Relaxed structures: TiAl

In TiAl, every Ti atom was replaced by Co, Ni or Ta. Each began in the structure of TiAl, and the atoms and the lattice relaxed within its symmetry.

TiAl (P4/mmm), relaxed in vdW-DF (SIESTA):
{"group": "P4/mmm", "cell": {"a": 2.854, "c": 4.127}, "sites": [["Al", "1a", 0, 0, 0], ["Ti", "1d", 0.5, 0.5, 0.5]]}

CoAl (started in Pm-3m), relaxed in vdW-DF (SIESTA):
{"group": "P4/mmm", "cell": {"a": 2.89, "c": 2.892}, "sites": [["Al", "1a", 0, 0, 0], ["Co", "1d", 0.5, 0.5, 0.5]]}

NiAl (started in Pm-3m), relaxed in vdW-DF (SIESTA):
{"group": "P4/mmm", "cell": {"a": 2.938, "c": 2.933}, "sites": [["Al", "1a", 0, 0, 0], ["Ni", "1d", 0.5, 0.5, 0.5]]}

TaAl (P4/mmm), relaxed in LDA (Quantum ESPRESSO):
{"group": "P4/mmm", "cell": {"a": 2.777, "c": 4.143}, "sites": [["Al", "1a", 0, 0, 0], ["Ta", "1d", 0.5, 0.5, 0.5]]}

TaAl (P4/mmm), relaxed in vdW-DF (SIESTA):
{"group": "P4/mmm", "cell": {"a": 2.855, "c": 4.237}, "sites": [["Al", "1a", 0, 0, 0], ["Ta", "1d", 0.5, 0.5, 0.5]]}

NiAl (P4/mmm), held on the lattice of TiAl, spin-polarized, relaxed in LDA (Quantum ESPRESSO):
{"group": "P4/mmm", "cell": {"a": 2.766, "c": 3.995}, "sites": [["Al", "1a", 0, 0, 0], ["Ni", "1d", 0.5, 0.5, 0.5]]}

NiAl (P4/mmm), held on the lattice of TiAl, spin-polarized, relaxed in vdW-DF (SIESTA):
{"group": "P4/mmm", "cell": {"a": 2.854, "c": 4.127}, "sites": [["Al", "1a", 0, 0, 0], ["Ni", "1d", 0.5, 0.5, 0.5]]}
